Crystal record: Pb2SSe (R3m)

Pb2SSe was built from Cd2SSe (R3m; itself made from CdS by substitution) by replacing Cd by Pb.

How was it computed?
The geometry is from PBE (VASP, 450 eV cutoff) under symmetry constraints. Single-point runs followed with the hybrid HSE06 (PySCF). Values from the machine-learned potential PET-OMat-S follow a separate relaxation.

Computing times, on virtual CPUs of a shared server
Method | k-points | One run
PBE (VASP) | 8×8×8 | not given
r2SCAN (GPAW) | 8×8×8 | 17 min on 8 CPUs
HSE06 (PySCF) | 5×5×5 | not given
PET-OMat-S | n/a | under 1 s on 1 CPU
One run is the wall time to compute the 4-atom cell from scratch, at fixed geometry with those k-points, plus any analysis of its bands, orbitals and charges, which differs between methods.

The cell's proportions changed by 36% as it relaxed. A machine-learned potential finds that this structure, once disturbed, distorts and gains at least 148 meV per atom. Relaxed with PBE (GPAW) in place of PBE (VASP), this cell has proportions that differ by 2%, so its geometry is uncertain. The HSE06 k-mesh misses a band edge, which was reached by a step of 0.10 eV along the PBE bands. Spin-orbit coupling is left out of the properties listed below, though the crystal holds Pb. The formation energy's elemental references include the S8 molecule. In PBE, the conduction edge lies off the points of symmetry and was only roughly located, which at times puts the electron mass 10% or more off.

What does the calculation predict?
Band gap (eV): PBE gives 0.95, HSE06 gives 1.27
Formation energy (eV/atom): PBE gives −0.399, PET-OMat-S gives −0.408
Volume per atom (Å³): PBE gives 37.23, PET-OMat-S gives 37.38
Harmonic-mean electron mass (m_e): PBE gives 0.444

In PBE the gap is indirect; the valence edge is mainly S p, Se p and Pb s. LDA in the program GPAW disagrees on the volume per atom, giving 32.84 Å³.

What has been measured?
A sample of this composition has been made, with a cell that fits Fm-3m (Safrani et al., 2015).

What is known of its stability?
The polar vibrations of monochalcogenides of Ge, Sn or Pb are sensitive to the pseudopotential, the basis and, with a narrow gap or none, the k-mesh. Under one functional, two programs can differ on them by tens of cm⁻¹, and even on whether the cell is stable, so a difference between methods needn't come from the functional. At 0 K, PBE finds a vibration that is very soft or unstable.

Where are the atoms?
The crystal is trigonal (R3m). Its primitive cell in extended XYZ format, in Å:
4
Lattice="-4.2648 0 0 2.1324 -3.6934 0 2.1324 1.2311 9.4544" pbc="T T T"
S 0 0 3.469
Se 2.132 -1.231 8.129
Pb 0 0 0.174
Pb 2.132 -1.231 4.773